Relaxed structures: InGa6As5Sb2

In InGa6As5Sb2, every Sb atom was replaced by P or Bi. Each began in the structure of InGa6As5Sb2, and the atoms and the lattice relaxed within its symmetry.

InGa6As5Sb2 (Imm2), relaxed in PBEsol (VASP):
{"group": "Imm2", "cell": {"a": 4.132, "b": 4.143, "c": 40.991}, "sites": [["As", "2b", 0, 0.5, 0.1057], ["As", "2b", 0, 0.5, 0.2393], ["As", "2b", 0, 0.5, 0.5388], ["As", "2b", 0, 0.5, 0.6726], ["As", "2b", 0, 0.5, 0.9718], ["Ga", "2a", 0, 0, 0.0053], ["Ga", "2a", 0, 0, 0.1391], ["Ga", "2a", 0, 0, 0.4382], ["Ga", "2a", 0, 0, 0.5722], ["Ga", "2a", 0, 0, 0.706], ["Ga", "2a", 0, 0, 0.8608], ["In", "2a", 0, 0, 0.2781], ["Sb", "2b", 0, 0.5, 0.3995], ["Sb", "2b", 0, 0.5, 0.8226]]}

InGa6As5P2 (Imm2), relaxed in PBEsol (VASP):
{"group": "Imm2", "cell": {"a": 3.995, "b": 4.002, "c": 39.668}, "sites": [["As", "2b", 0, 0.5, 0.252], ["As", "2b", 0, 0.5, 0.3945], ["As", "2b", 0, 0.5, 0.5372], ["As", "2b", 0, 0.5, 0.8231], ["As", "2b", 0, 0.5, 0.9659], ["Ga", "2a", 0, 0, 0.0015], ["Ga", "2a", 0, 0, 0.1389], ["Ga", "2a", 0, 0, 0.2873], ["Ga", "2a", 0, 0, 0.4301], ["Ga", "2a", 0, 0, 0.5728], ["Ga", "2a", 0, 0, 0.8587], ["In", "2a", 0, 0, 0.7104], ["P", "2b", 0, 0.5, 0.1059], ["P", "2b", 0, 0.5, 0.6717]]}

InGa6As5Bi2 (Imm2), relaxed in PBEsol (VASP):
{"group": "Imm2", "cell": {"a": 4.118, "b": 4.195, "c": 41.928}, "sites": [["As", "2a", 0, 0, 0.1057], ["As", "2a", 0, 0, 0.2362], ["As", "2a", 0, 0, 0.5405], ["As", "2a", 0, 0, 0.671], ["As", "2a", 0, 0, 0.9752], ["Bi", "2a", 0, 0, 0.402], ["Bi", "2a", 0, 0, 0.8214], ["Ga", "2b", 0, 0.5, 0.0077], ["Ga", "2b", 0, 0.5, 0.1379], ["Ga", "2b", 0, 0.5, 0.4422], ["Ga", "2b", 0, 0.5, 0.5728], ["Ga", "2b", 0, 0.5, 0.703], ["Ga", "2b", 0, 0.5, 0.861], ["In", "2b", 0, 0.5, 0.2735]]}
